Pt2Te2Cl3F (P1)

Pt2Te2Cl3F was modelled from PtTeCl2 (P-1) by replacing 25% of the Cl by F in an ordered pattern.

How was it computed?
Our DFT code relaxed the cell in rVV10, with our DFT code's soft PAW datasets, plane waves to 420 eV, Gaussian smearing of 0.02 eV. That geometry also served for the hybrid HSE06 (VASP). A copy was also relaxed with r2SCAN+rVV10 (our DFT code).

Computing times, on virtual CPUs of a shared AMD EPYC server
Method | k-points | One run
rVV10 (our DFT code) | 6×4×4 | 65 s on 1 CPU
r2SCAN+rVV10 (our DFT code) | 6×4×4 | 58 s on 1 CPU
HISS (our DFT code) | 4×2×2 | 72 s on 1 CPU
HSE06 (VASP) | 4×2×2 | not given
One run is the wall time to compute the 8-atom cell from scratch, at fixed geometry with those k-points, plus any analysis of its bands, orbitals and charges, which differs between methods.

Spin-orbit coupling is left out of the properties listed below, though the crystal holds Pt and Te. The geometry comes from the rVV10 functional, which tends to make lattice constants too large, by up to about 3%.

Where are the atoms?
The crystal is triclinic (P1). Its primitive cell in POSCAR format:
Pt2Te2Cl3F
1.0
3.9765 -0.127 -0.0222
0.7771 6.6287 0.0908
0.7151 2.2441 7.1424
F Cl Te Pt
1 3 2 2
Direct
0.1619 0.4931 0.1543
0.793 0.5138 0.8163
0.2942 0.756 0.4523
0.7108 0.2287 0.5459
0.3156 0.996 0.8114
0.7097 0.008 0.2075
0.233 0.2577 0.0025
0.7818 0.7468 0.0097

What is known of its stability?
At 0 K, rVV10 finds no imaginary vibration at the zone centre.

What does the calculation predict?
Property | rVV10 | HSE06 | r2SCAN+rVV10
Band gap (eV) | 0.81 | 1.49 | 1.16
Formation energy (eV/atom) | −0.716 | n/a | −0.746
Volume per atom (Å³) | 23.53 | n/a | 23.15
Bulk modulus (GPa) | 26 | n/a | 26
Harmonic-mean electron mass (m_e) | 0.513 | n/a | 0.578
Harmonic-mean hole mass (m_e) | n/a | n/a | 1.15

In rVV10 the gap is indirect; the valence edge is mainly Cl p, Pt d and Te p; the conduction edge is mainly Te p and Pt d.